Crystal record: CaPd6Bi (Amm2)

This crystal was modelled from CaPd6Bi (P4/mmm) by rearranging the Ca and Bi atoms into a pattern of space group Amm2.

Method
We optimised the atoms and lattice with plane-wave r2SCAN in our DFT code, keeping the symmetry. We then ran the hybrid HSE06 (our DFT code) on the result. For comparison we relaxed it with PBEsol (our DFT code).

Computing times, on virtual CPUs of a shared AMD EPYC server
Method | k-points | One run
r2SCAN (our DFT code) | 6×4×6 | 5.9 min on 6 CPUs
r2SCAN (VASP) | 6×4×6 | not given
PBEsol (our DFT code) | 6×4×6 | 8.8 min on 2 CPUs
HSE06 (our DFT code) | 6×4×6 | 8.3 min on 16 CPUs
One run is the wall time to compute the 24-atom cell from scratch, at fixed geometry with those k-points, plus any analysis of its bands, orbitals and charges, which differs between methods.

HSE06 tends to make a metal's bands too wide and its moments too large, so a GGA is often nearer to measurement. The density of states is a broadened average over interpolated bands, and can be 20% or more from the value at the Fermi level itself.

Properties
Method | Formation energy (eV/atom) | Volume per atom (Å³) | Density of states within 0.4 eV of E_F (states/eV per atom)
r2SCAN | −0.408 | 17.09 | 0.43
HSE06 | n/a | n/a | 0.26
PBEsol | −0.391 | 16.63 | 0.53

It has no band gap in r2SCAN, and the states at the Fermi level are mainly Pd d. It has none in HSE06 either.

Stability
At 0 K, the machine-learned potential SevenNet-l3i5 finds no imaginary vibration in a supercell of 48 atoms. In r2SCAN another ordering, of space group Cmmm, lies 7 meV/atom lower.

Structure
data_CaPd6Bi
_symmetry_space_group_name_H-M 'Amm2'
_symmetry_Int_Tables_number 38
_cell_length_a 8.225
_cell_length_b 5.755
_cell_length_c 17.329
_cell_angle_alpha 90
_cell_angle_beta 90
_cell_angle_gamma 90
loop_
_atom_site_label
_atom_site_fract_x
_atom_site_fract_y
_atom_site_fract_z
Ca1 0 0 0.999
Ca2 0 0 0.3354
Bi1 0 0 0.6691
Pd1 0 0 0.5026
Pd2 0 0 0.8312
Pd3 0 0 0.1676
Pd4 0.5 0 0.5007
Pd5 0.5 0 0.8299
Pd6 0.5 0 0.1678
Pd7 0.2509 0.2509 0.4162
Pd8 0.2543 0.2502 0.2494
Pd9 0.2485 0.2496 0.0842
Ca3 0.5 0 0.999
Bi2 0.5 0 0.3383
Bi3 0.5 0 0.6602